Relaxed structures: La3CoAl3Si2

The outermost plane of La on both faces of a (10-10) film of La3CoAl3Si2 was replaced by Sc, Y or Lu. The film has 18 atoms in its cell. They relaxed, at the in-plane lattice that an earlier step gave it.

A (10-10) film of La3CoAl3Si2, about 12 Å thick (on the ordered crystal's own axes), relaxed in PBEsol:
18
Lattice="7.0676 0 0 0 4.3332 0 0 0 24.0408" pbc="T T F"
La 2.17 0 6.545
Si 0.125 2.167 7.01
Al 4.285 2.167 7.77
La 6.361 0 8.92
Al 1.86 2.167 8.97
Co 3.432 0 9.101
Al 4.337 2.167 10.426
Si 0.03 2.167 11.002
La 2.137 0 11.427
La 5.671 0 12.613
Si 3.564 2.167 13.039
Al 0.803 2.167 13.615
Co 6.965 0 14.94
La 2.827 0 15.121
Al 5.394 2.167 15.071
Al 0.751 2.167 16.271
Si 3.659 2.167 17.031
La 5.704 0 17.496

A (10-10) film of La3CoAl3Si2, about 12 Å thick (on the ordered crystal's own axes), relaxed in r2SCAN:
18
Lattice="7.0676 0 0 0 4.3332 0 0 0 24.0408" pbc="T T F"
La 2.173 0 6.404
Si 0.133 2.167 6.9
Al 4.277 2.167 7.699
La 6.366 0 8.842
Al 1.874 2.167 8.883
Co 3.46 0 9.04
Al 4.329 2.167 10.359
Si 0.002 2.167 10.974
La 2.122 0 11.408
La 5.655 0 12.633
Si 3.536 2.167 13.067
Al 0.795 2.167 13.682
Co 6.994 0 15.001
La 2.832 0 15.199
Al 5.408 2.167 15.158
Al 0.743 2.167 16.342
Si 3.667 2.167 17.141
La 5.707 0 17.637

A (10-10) film of La3CoAl3Si2, about 12 Å thick (on the ordered crystal's own axes), with Sc for the outermost La, relaxed in PBEsol:
18
Lattice="7.0676 0 0 0 4.3332 0 0 0 23.9504" pbc="T T F"
Sc 2.164 0 6.935
Si 0.524 2.167 6.894
Al 4.073 2.167 7.76
La 6.325 0 8.689
Al 1.799 2.167 9.045
Co 3.493 0 9.14
Al 4.323 2.167 10.39
Si 7.034 2.167 10.896
La 2.069 0 11.434
La 5.603 0 12.517
Si 3.5 2.167 13.054
Al 0.789 2.167 13.561
Co 7.027 0 14.811
Al 5.333 2.167 14.905
La 2.791 0 15.261
Al 0.539 2.167 16.191
Sc 5.698 0 17.015
Si 4.058 2.167 17.056

A (10-10) film of La3CoAl3Si2, about 12 Å thick (on the ordered crystal's own axes), with Sc for the outermost La, relaxed in r2SCAN:
18
Lattice="7.0676 0 0 0 4.3332 0 0 0 23.9504" pbc="T T F"
Sc 2.195 0 6.82
Si 0.581 2.167 6.786
Al 4.031 2.167 7.702
La 6.321 0 8.597
Al 1.784 2.167 8.984
Co 3.491 0 9.082
Al 4.317 2.167 10.318
Si 7.022 2.167 10.846
La 2.062 0 11.43
La 5.596 0 12.52
Si 3.489 2.167 13.104
Al 0.783 2.167 13.633
Co 7.025 0 14.869
Al 5.318 2.167 14.966
La 2.788 0 15.353
Al 0.497 2.167 16.248
Sc 5.729 0 17.131
Si 4.115 2.167 17.164

A (10-10) film of La3CoAl3Si2, about 12 Å thick (on the ordered crystal's own axes), with Y for the outermost La, relaxed in PBEsol:
18
Lattice="7.0676 0 0 0 4.3332 0 0 0 23.9504" pbc="T T F"
Y 2.147 0 6.701
Si 0.264 2.167 6.934
Al 4.195 2.167 7.72
La 6.343 0 8.797
Al 1.834 2.167 8.971
Co 3.492 0 9.117
Al 4.338 2.167 10.379
Si 0.01 2.167 10.926
La 2.113 0 11.406
La 5.647 0 12.544
Si 3.544 2.167 13.024
Al 0.804 2.167 13.571
Co 7.026 0 14.833
Al 5.368 2.167 14.98
La 2.809 0 15.154
Al 0.661 2.167 16.23
Si 3.798 2.167 17.016
Y 5.681 0 17.249

A (10-10) film of La3CoAl3Si2, about 12 Å thick (on the ordered crystal's own axes), with Y for the outermost La, relaxed in r2SCAN:
18
Lattice="7.0676 0 0 0 4.3332 0 0 0 23.9504" pbc="T T F"
Y 2.16 0 6.579
Si 0.284 2.167 6.831
Al 4.176 2.167 7.656
La 6.346 0 8.718
Al 1.833 2.167 8.895
Co 3.499 0 9.054
Al 4.332 2.167 10.309
Si 7.066 2.167 10.888
La 2.108 0 11.394
La 5.642 0 12.556
Si 3.532 2.167 13.062
Al 0.798 2.167 13.641
Co 7.033 0 14.896
Al 5.367 2.167 15.055
La 2.812 0 15.232
Al 0.642 2.167 16.295
Si 3.818 2.167 17.12
Y 5.694 0 17.371

A (10-10) film of La3CoAl3Si2, about 12 Å thick (on the ordered crystal's own axes), with Lu for the outermost La, relaxed in PBEsol:
18
Lattice="7.0676 0 0 0 4.3332 0 0 0 23.9504" pbc="T T F"
Lu 2.141 0 6.796
Si 0.34 2.167 6.919
Al 4.159 2.167 7.724
La 6.343 0 8.76
Al 1.825 2.167 8.999
Co 3.497 0 9.121
Al 4.333 2.167 10.377
Si 7.067 2.167 10.917
La 2.1 0 11.419
La 5.634 0 12.532
Si 3.533 2.167 13.034
Al 0.8 2.167 13.573
Co 7.03 0 14.829
Al 5.359 2.167 14.951
La 2.809 0 15.19
Al 0.626 2.167 16.227
Si 3.873 2.167 17.032
Lu 5.674 0 17.154

A (10-10) film of La3CoAl3Si2, about 12 Å thick (on the ordered crystal's own axes), with Lu for the outermost La, relaxed in r2SCAN:
18
Lattice="7.0676 0 0 0 4.3332 0 0 0 23.9504" pbc="T T F"
Lu 2.161 0 6.686
Si 0.375 2.167 6.813
Al 4.131 2.167 7.662
La 6.342 0 8.676
Al 1.818 2.167 8.927
Co 3.499 0 9.061
Al 4.328 2.167 10.306
Si 7.055 2.167 10.873
La 2.094 0 11.409
La 5.628 0 12.541
Si 3.521 2.167 13.077
Al 0.794 2.167 13.644
Co 7.033 0 14.889
Al 5.352 2.167 15.023
La 2.808 0 15.274
Al 0.597 2.167 16.289
Si 3.909 2.167 17.138
Lu 5.695 0 17.264
